Relaxed structures: Ta2Se

In Ta2Se, one Ta atom in 16 (13-fold site) was replaced by Ge or Ir. All runs used one cell of 24 atoms, in which the atoms and the lattice relaxed.

Ta2Se (P4/nmm), relaxed in vdW-DF2 (VASP):
{"group": "P4/nmm", "origin": 2, "cell": {"a": 3.465, "c": 10.656}, "sites": [["Se", "2c", 0.25, 0.25, 0.3505], ["Ta", "2c", 0.25, 0.25, 0.0728], ["Ta", "2c", 0.25, 0.25, 0.7728]]}

Ge substituting for Ta (13-fold site) in Ta2Se (P4/nmm), 1 in 16, relaxed in r2SCAN+D3(BJ) (our DFT code):
{"group": "I4mm", "cell": {"a": 6.757, "c": 19.834}, "sites": [["Ge", "2a", 0, 0, 0.4077], ["Se", "2a", 0, 0, 0.1813], ["Se", "2a", 0, 0, 0.6796], ["Se", "4b", 0, 0.5, 0.1807], ["Se", "8c", 0.2435, 0.2435, 0.8179], ["Ta", "2a", 0, 0, 0.0382], ["Ta", "2a", 0, 0, 0.5411], ["Ta", "2a", 0, 0, 0.8729], ["Ta", "4b", 0, 0.5, 0.0372], ["Ta", "4b", 0, 0.5, 0.3762], ["Ta", "8c", 0.2482, 0.2482, 0.1196], ["Ta", "8c", 0.249, 0.249, 0.9602]]}

Ge substituting for Ta (13-fold site) in Ta2Se (P4/nmm), 1 in 16, relaxed in rVV10 (our DFT code):
{"group": "I4mm", "cell": {"a": 6.856, "c": 20.291}, "sites": [["Ge", "2a", 0, 0, 0.4047], ["Se", "2a", 0, 0, 0.181], ["Se", "2a", 0, 0, 0.6785], ["Se", "4b", 0, 0.5, 0.1802], ["Se", "8c", 0.2427, 0.2427, 0.819], ["Ta", "2a", 0, 0, 0.0378], ["Ta", "2a", 0, 0, 0.5398], ["Ta", "2a", 0, 0, 0.8757], ["Ta", "4b", 0, 0.5, 0.0368], ["Ta", "4b", 0, 0.5, 0.3789], ["Ta", "8c", 0.2481, 0.2481, 0.1177], ["Ta", "8c", 0.2491, 0.2491, 0.961]]}

Ge substituting for Ta (13-fold site) in Ta2Se (P4/nmm), 1 in 16, relaxed in vdW-DF2 (VASP):
{"group": "I4mm", "cell": {"a": 6.973, "c": 21.233}, "sites": [["Ge", "2a", 0, 0, 0.4103], ["Se", "2a", 0, 0, 0.1757], ["Se", "2a", 0, 0, 0.674], ["Se", "4b", 0, 0.5, 0.1748], ["Se", "8c", 0.241, 0.241, 0.824], ["Ta", "2a", 0, 0, 0.0365], ["Ta", "2a", 0, 0, 0.5395], ["Ta", "2a", 0, 0, 0.879], ["Ta", "4b", 0, 0.5, 0.0355], ["Ta", "4b", 0, 0.5, 0.3831], ["Ta", "8c", 0.2477, 0.2477, 0.1131], ["Ta", "8c", 0.2488, 0.2488, 0.9624]]}

Ge substituting for Ta (13-fold site) in Ta2Se (P4/nmm), 1 in 16, relaxed in r2SCAN+rVV10+SOC (our DFT code):
{"group": "I4mm", "cell": {"a": 6.766, "c": 19.956}, "sites": [["Ge", "2a", 0, 0, 0.409], ["Se", "2a", 0, 0, 0.1803], ["Se", "2a", 0, 0, 0.6786], ["Se", "4b", 0, 0.5, 0.1796], ["Se", "8c", 0.2431, 0.2431, 0.8188], ["Ta", "2a", 0, 0, 0.0379], ["Ta", "2a", 0, 0, 0.5412], ["Ta", "2a", 0, 0, 0.8738], ["Ta", "4b", 0, 0.5, 0.037], ["Ta", "4b", 0, 0.5, 0.3769], ["Ta", "8c", 0.248, 0.248, 0.1189], ["Ta", "8c", 0.249, 0.249, 0.9603]]}

Ge substituting for Ta (13-fold site) in Ta2Se (P4/nmm), 1 in 16, relaxed in HSE06+D3(BJ) (our DFT code):
{"group": "I4mm", "cell": {"a": 6.683, "c": 18.797}, "sites": [["Ge", "2a", 0, 0, 0.4016], ["Se", "2a", 0, 0, 0.1892], ["Se", "2a", 0, 0, 0.6874], ["Se", "4b", 0, 0.5, 0.189], ["Se", "8c", 0.2471, 0.2471, 0.8102], ["Ta", "2a", 0, 0, 0.0398], ["Ta", "2a", 0, 0, 0.5424], ["Ta", "2a", 0, 0, 0.8651], ["Ta", "4b", 0, 0.5, 0.0391], ["Ta", "4b", 0, 0.5, 0.3683], ["Ta", "8c", 0.2485, 0.2485, 0.9581], ["Ta", "8c", 0.2486, 0.2486, 0.1272]]}

Ir substituting for Ta (13-fold site) in Ta2Se (P4/nmm), 1 in 16, relaxed in r2SCAN+D3(BJ) (our DFT code):
{"group": "I4mm", "cell": {"a": 6.705, "c": 20.145}, "sites": [["Ir", "2a", 0, 0, 0.4009], ["Se", "2a", 0, 0, 0.1789], ["Se", "2a", 0, 0, 0.681], ["Se", "4b", 0, 0.5, 0.1786], ["Se", "8c", 0.2464, 0.2464, 0.8194], ["Ta", "2a", 0, 0, 0.038], ["Ta", "2a", 0, 0, 0.5414], ["Ta", "2a", 0, 0, 0.876], ["Ta", "4b", 0, 0.5, 0.0374], ["Ta", "4b", 0, 0.5, 0.3778], ["Ta", "8c", 0.2488, 0.2488, 0.6185], ["Ta", "8c", 0.2498, 0.2498, 0.9611]]}

Ir substituting for Ta (13-fold site) in Ta2Se (P4/nmm), 1 in 16, relaxed in rVV10 (our DFT code):
{"group": "I4mm", "cell": {"a": 6.798, "c": 20.61}, "sites": [["Ir", "2a", 0, 0, 0.4017], ["Se", "2a", 0, 0, 0.1789], ["Se", "2a", 0, 0, 0.6805], ["Se", "4b", 0, 0.5, 0.1783], ["Se", "8c", 0.2457, 0.2457, 0.8196], ["Ta", "2a", 0, 0, 0.0378], ["Ta", "2a", 0, 0, 0.5408], ["Ta", "2a", 0, 0, 0.8777], ["Ta", "4b", 0, 0.5, 0.037], ["Ta", "4b", 0, 0.5, 0.3797], ["Ta", "8c", 0.249, 0.249, 0.6168], ["Ta", "8c", 0.2494, 0.2494, 0.9617]]}

Ir substituting for Ta (13-fold site) in Ta2Se (P4/nmm), 1 in 16, relaxed in vdW-DF2 (VASP):
{"group": "I4mm", "cell": {"a": 6.918, "c": 21.497}, "sites": [["Ir", "2a", 0, 0, 0.4073], ["Se", "2a", 0, 0, 0.1744], ["Se", "2a", 0, 0, 0.6765], ["Se", "4b", 0, 0.5, 0.1731], ["Se", "8c", 0.2442, 0.2442, 0.8243], ["Ta", "2a", 0, 0, 0.0367], ["Ta", "2a", 0, 0, 0.5404], ["Ta", "2a", 0, 0, 0.8807], ["Ta", "4b", 0, 0.5, 0.0357], ["Ta", "4b", 0, 0.5, 0.3835], ["Ta", "8c", 0.2487, 0.2487, 0.9629], ["Ta", "8c", 0.249, 0.249, 0.6126]]}

Ir substituting for Ta (13-fold site) in Ta2Se (P4/nmm), 1 in 16, relaxed in r2SCAN+rVV10+SOC (our DFT code):
{"group": "I4mm", "cell": {"a": 6.71, "c": 20.285}, "sites": [["Ir", "2a", 0, 0, 0.4016], ["Se", "2a", 0, 0, 0.1779], ["Se", "2a", 0, 0, 0.68], ["Se", "4b", 0, 0.5, 0.1777], ["Se", "8c", 0.2463, 0.2463, 0.8203], ["Ta", "2a", 0, 0, 0.0378], ["Ta", "2a", 0, 0, 0.5411], ["Ta", "2a", 0, 0, 0.8767], ["Ta", "4b", 0, 0.5, 0.0373], ["Ta", "4b", 0, 0.5, 0.3788], ["Ta", "8c", 0.2489, 0.2489, 0.6177], ["Ta", "8c", 0.2498, 0.2498, 0.9614]]}

Ir substituting for Ta (13-fold site) in Ta2Se (P4/nmm), 1 in 16, relaxed in HSE06+D3(BJ) (our DFT code):
{"group": "I4mm", "cell": {"a": 6.636, "c": 19.124}, "sites": [["Ir", "2a", 0, 0, 0.3942], ["Se", "2a", 0, 0, 0.1858], ["Se", "2a", 0, 0, 0.6889], ["Se", "4b", 0, 0.5, 0.1864], ["Se", "8c", 0.2487, 0.2487, 0.812], ["Ta", "2a", 0, 0, 0.0395], ["Ta", "2a", 0, 0, 0.5429], ["Ta", "2a", 0, 0, 0.8696], ["Ta", "4b", 0, 0.5, 0.0392], ["Ta", "4b", 0, 0.5, 0.371], ["Ta", "8c", 0.2482, 0.2482, 0.6252], ["Ta", "8c", 0.25, 0.25, 0.9594]]}
